Computed properties of Ba2AuSb (Amm2)

Ba2AuSb was built from Ba2AuSb (Fm-3m) by relaxing it anew from a structure of space group Amm2.

Method
The geometry is from r2SCAN (VASP, 520 eV cutoff) under symmetry constraints. Single-point runs followed with the hybrid HSE06 (VASP). Values from PBEsol (Quantum ESPRESSO) and the machine-learned potential PET-OMat-S follow a separate relaxation.

Computing times, on virtual CPUs of a shared Intel Xeon server
Method | k-points | One run
r2SCAN (VASP) | 8×9×9 | not given
r2SCAN (GPAW) | 8×9×9 | 5.8 min on 8 CPUs
PBEsol (Quantum ESPRESSO) | 8×9×9 | not given
SCAN (VASP) | 8×9×9 | not given
HSE06 (VASP) | 8×8×8 | not given
PET-OMat-S | n/a | under 1 s on 1 CPU
One run is the wall time to compute the 4-atom cell from scratch, at fixed geometry with those k-points, plus any analysis of its bands, orbitals and charges, which differs between methods. HSE06 (VASP) takes its exact exchange from every second k-point along each axis.

The Fermi velocity is from interpolated bands, which at times puts it 10 to 20% too low. HSE06 tends to make a metal's bands too wide and its moments too large, so a GGA is often nearer to measurement. The density of states is a broadened average over interpolated bands, and can be 20% or more from the value at the Fermi level itself.

Properties
Formation energy (eV/atom): r2SCAN gives −1.052, PBEsol gives −0.862, PET-OMat-S gives −0.877
Volume per atom (Å³): r2SCAN gives 37.15, PBEsol gives 35.03, PET-OMat-S gives 38.02
Bulk modulus (GPa): PET-OMat-S gives 27
Density of states at E_F (states/eV per atom): r2SCAN gives 0.21, HSE06 gives 0.07, PBEsol gives 0.37
Mean Fermi velocity (10⁵ m/s): r2SCAN gives 2.3, PBEsol gives 2.0

It has no band gap in r2SCAN. It has none in HSE06 either.

Stability
At 0 K, PET-OMat-S finds no imaginary vibration in a supercell of 32 atoms. In r2SCAN another structure, of space group Fm-3m, lies 67 meV/atom lower.

Structure
The crystal is orthorhombic (Amm2). Its primitive cell in extended XYZ format, in Å:
4
Lattice="5.0269 0 0 0 2.341 6.3132 0 -2.341 6.3132" pbc="T T T"
Sb 2.513 0 5.599
Ba 0 0 0.002
Ba 2.513 0 9.227
Au 0 0 3.47